Computed properties of Ru4IrCo3 (Pmm2)

This crystal was built from Ru4RhCo3 (Pmm2; itself made from Ru by substitution) by replacing Rh by Ir.

How was it computed?
Structure relaxed by PBEsol in the program VASP. Relaxed separately: the machine-learned potential PET-OMat-S.

Computing times, on virtual CPUs of a shared server
Method | k-points | One run
PBEsol (VASP) | 15×10×5 | 3.4 min on 16 CPUs
PET-OMat-S | n/a | under 1 s on 1 CPU
One run is the wall time to compute the 8-atom cell from scratch, at fixed geometry with those k-points, plus any analysis of its bands, orbitals and charges, which differs between methods.

The density of states is a broadened average over interpolated bands, and can be 20% or more from the value at the Fermi level itself. The spins were started parallel, and another order may lie lower.

What does the calculation predict?
Property | PBEsol | PET-OMat-S
Formation energy (eV/atom) | 0.064 | 0.077
Spin moment per atom (μB) | 0.27 | n/a
Volume per atom (Å³) | 12.29 | 12.73
Bulk modulus (GPa) | n/a | 241
Density of states at E_F (states/eV per atom) | 1.16 | n/a

It has no band gap in PBEsol, and the states at the Fermi level are mainly Co d and Ru d.

What is known of its stability?
At 0 K, PET-OMat-S finds no imaginary vibration in a supercell of 64 atoms. In PBEsol it is unstable against its elements.

Where are the atoms?
The crystal is orthorhombic (Pmm2). Its primitive cell in POSCAR format:
Ru4IrCo3
1.0
-2.6446 0 0
0 -4.1147 0
0 0 9.0369
Co Ru Ir
3 4 1
Direct
0.5 0 0.6616
0 0 0.4212
0 0.5 0.0835
0.5 0.5 0.8307
0 0 0.9169
0 0.5 0.5833
0.5 0.5 0.3361
0.5 0 0.1667